Ca3Mo2O7 (I4/mmm)

Ca3Mo2O7 was derived from Ca3Mn2O7 (I4/mmm) by replacing Mn by Mo.

How was it computed?
Structure relaxed by r2SCAN in our DFT code. Also run on that structure: the hybrid HSE06 (our DFT code). Relaxed separately: PBEsol (our DFT code) and the machine-learned potential CHGNet 0.3.0.

Computing times, on virtual CPUs of a shared AMD EPYC server
Method | k-points | One run
r2SCAN (our DFT code) | 8×8×8 | 55 s on 1 CPU
r2SCAN (VASP) | 8×8×8 | not given
PBEsol (our DFT code) | 8×8×8 | 38 s on 1 CPU
TASK (VASP) | 8×8×8 | not given
r2SCAN+rVV10 (VASP) | 8×8×8 | not given
HSE06 (our DFT code) | 8×8×8 | 44 s on 12 CPUs
CHGNet 0.3.0 | n/a | under 1 s on 1 CPU
PBEsol+DMFT (w2dynamics) | 10×10×10 | not given
One run is the wall time to compute the 12-atom cell from scratch, at fixed geometry with those k-points, plus any analysis of its bands, orbitals and charges, which differs between methods. DMFT's k-points and times are for primitive cells, which can have fewer atoms, and one run covers its bands and all the iterations of its loop.

A machine-learned potential finds that this structure, once disturbed, distorts and gains at least 98 meV per atom. HSE06 tends to make a metal's bands too wide and its moments too large, so a GGA is often nearer to measurement. The density of states is a broadened average over interpolated bands, and can be 20% or more from the value at the Fermi level itself.

Where are the atoms?
{"space_group": "I4/mmm (No. 139)", "abc_angstrom": [3.924, 3.924, 19.63], "angles": [90, 90, 90], "sites": [["O", "2b", 0, 0, 0.5], ["O", "4e", 0, 0, 0.2984], ["O", "8g", 0, 0.5, 0.0988], ["Ca", "2a", 0, 0, 0], ["Ca", "4e", 0, 0, 0.1863], ["Mo", "4e", 0, 0, 0.401]]}

What does the calculation predict?
Formation energy (eV/atom): r2SCAN gives −2.617, PBEsol gives −2.498
Volume per atom (Å³): r2SCAN gives 12.60, PBEsol gives 12.42, CHGNet 0.3.0 gives 13.52
Bulk modulus (GPa): PBEsol gives 174
Density of states within 0.4 eV of E_F (states/eV per atom): r2SCAN gives 0.39, HSE06 gives 0.31, PBEsol gives 0.38
Highest phonon at Γ (cm⁻¹): PBEsol gives 739, CHGNet 0.3.0 gives 615

It has no band gap in r2SCAN, and the states at the Fermi level are mainly Mo d and O p. It has none in HSE06 either. Dynamical mean-field theory (PBEsol+DMFT in w2dynamics; U = 3.7 eV and J = 0.53 eV on Mo d; a static U of 8 eV on O p) describes the paramagnet at 600 K. Such results depend on U and J, and some true Mott insulators stay metals. The paramagnet is a Fermi liquid. It has a mass enhancement of 1.5 and no large unscreened d moment.

What is known of its stability?
At 0 K, PBEsol finds it unstable, with imaginary vibration at the zone centre (down to 63i cm⁻¹).